Relaxed structures: BiVO4

Superlattices of BiVO4 and BiTaO4 were built with (110) interfaces. Each has n planes of V and then n of Ta, and n was varied. Each stands free: its atoms and lattice relaxed, so the two kinds of layer share one in-plane lattice. The two pure crystals are given unstrained, in the same structure.

BiVO4 (I41/amd), relaxed in HSE06 (VASP):
{"group": "I4_1/amd", "origin": 2, "cell": {"a": 7.311, "c": 6.419}, "sites": [["Bi", "4b", 0, 0.25, 0.375], ["O", "16h", 0, 0.0699, 0.7063], ["V", "4a", 0, 0.25, 0.875]]}

Bi2TaVO8 (I-4m2), 1 + 1 superlattice, relaxed in PBEsol (Quantum ESPRESSO):
{"group": "I-4m2", "cell": {"a": 7.379, "c": 6.58}, "sites": [["Bi", "2a", 0, 0, 0], ["Bi", "2c", 0, 0.5, 0.25], ["O", "8i", 0, 0.1888, 0.317], ["O", "8i", 0, 0.3194, 0.9143], ["Ta", "2b", 0, 0, 0.5], ["V", "2d", 0, 0.5, 0.75]]}

Bi2TaVO8 (I-4m2), 1 + 1 superlattice, relaxed in r2SCAN (VASP):
{"group": "I-4m2", "cell": {"a": 7.388, "c": 6.635}, "sites": [["Bi", "2a", 0, 0, 0], ["Bi", "2c", 0, 0.5, 0.25], ["O", "8i", 0, 0.1893, 0.3171], ["O", "8i", 0, 0.319, 0.9135], ["Ta", "2b", 0, 0, 0.5], ["V", "2d", 0, 0.5, 0.75]]}

Bi2TaVO8 (P2/c), 2 + 2 superlattice, relaxed in PBEsol (Quantum ESPRESSO):
{"group": "P2/c", "cell": {"a": 6.155, "b": 10.411, "c": 6.176, "beta": 115.4}, "sites": [["Bi", "2e", 0, 0.1289, 0.25], ["Bi", "2f", 0.5, 0.3815, 0.25], ["O", "4g", 0.069, 0.286, 0.0009], ["O", "4g", 0.2288, 0.0312, 0.6702], ["O", "4g", 0.2601, 0.4652, 0.833], ["O", "4g", 0.4113, 0.2227, 0.47], ["Ta", "2f", 0.5, 0.1296, 0.75], ["V", "2e", 0, 0.3766, 0.75]]}

Bi2TaVO8 (P2/c), 2 + 2 superlattice, relaxed in r2SCAN (VASP):
{"group": "P2/c", "cell": {"a": 6.175, "b": 10.42, "c": 6.197, "beta": 115.02}, "sites": [["Bi", "2e", 0, 0.1288, 0.25], ["Bi", "2f", 0.5, 0.3815, 0.25], ["O", "4g", 0.0675, 0.2857, 0], ["O", "4g", 0.2289, 0.0308, 0.6707], ["O", "4g", 0.2596, 0.4654, 0.8326], ["O", "4g", 0.4121, 0.2229, 0.4698], ["Ta", "2f", 0.5, 0.1297, 0.75], ["V", "2e", 0, 0.3767, 0.75]]}

BiTaO4 (I41/amd), relaxed in HSE06 (VASP):
{"group": "I4_1/amd", "origin": 2, "cell": {"a": 7.451, "c": 6.796}, "sites": [["Bi", "4b", 0, 0.25, 0.375], ["O", "16h", 0, 0.0605, 0.6997], ["Ta", "4a", 0, 0.25, 0.875]]}
